Crystal record: HfNbGe2 (Cmmm)

This crystal was modelled from HfTiGe2 (Pmm2; itself made from TiSi by substitution) by replacing Ti by Nb.

The geometry is from r2SCAN (VASP, 500 eV cutoff) under symmetry constraints. Values from PBEsol (GPAW) and the machine-learned potential PET-OMat-S follow a separate relaxation.

Computing times, on virtual CPUs of a shared server
Method | k-points | One run
r2SCAN (VASP) | 5×13×13 | not given
r2SCAN (GPAW) | 5×13×13 | 1.8 min on 6 CPUs
PBEsol (GPAW) | 5×13×13 | 1.8 min on 2 CPUs
rSCAN (GPAW) | 5×13×13 | 6.2 min on 2 CPUs
PET-OMat-S | n/a | under 1 s on 1 CPU
One run is the wall time to compute the 4-atom cell from scratch, at fixed geometry with those k-points, plus any analysis of its bands, orbitals and charges, which differs between methods.

The density of states is a broadened average over interpolated bands, and can be 20% or more from the value at the Fermi level itself. The Fermi velocity is from interpolated bands, which at times puts it 10 to 20% too low.

The crystal is orthorhombic (Cmmm). Its primitive cell in fractional coordinates:
a, b, c = 7.658, 3.085, 3.085 Å; α, β, γ = 75.35°, 90°, 90°
Nb 0.5 0.0508 0.0508
Ge 0.255 0.5508 0.5508
Ge 0.745 0.5508 0.5508
Hf 0 0.0508 0.0508

At 0 K, PET-OMat-S finds it unstable, with imaginary vibration at the zone centre (down to 38i cm⁻¹).

Formation energy (eV/atom): r2SCAN gives −0.340, PBEsol gives −0.395, PET-OMat-S gives −0.320
Volume per atom (Å³): r2SCAN gives 17.63, PBEsol gives 17.30, PET-OMat-S gives 18.05
Bulk modulus (GPa): PET-OMat-S gives 129
Density of states at E_F (states/eV per atom): r2SCAN gives 0.46, PBEsol gives 0.48
Mean Fermi velocity (10⁵ m/s): r2SCAN gives 5.3, PBEsol gives 4.9

It has no band gap in r2SCAN, and the states at the Fermi level are mainly Nb d and Hf d.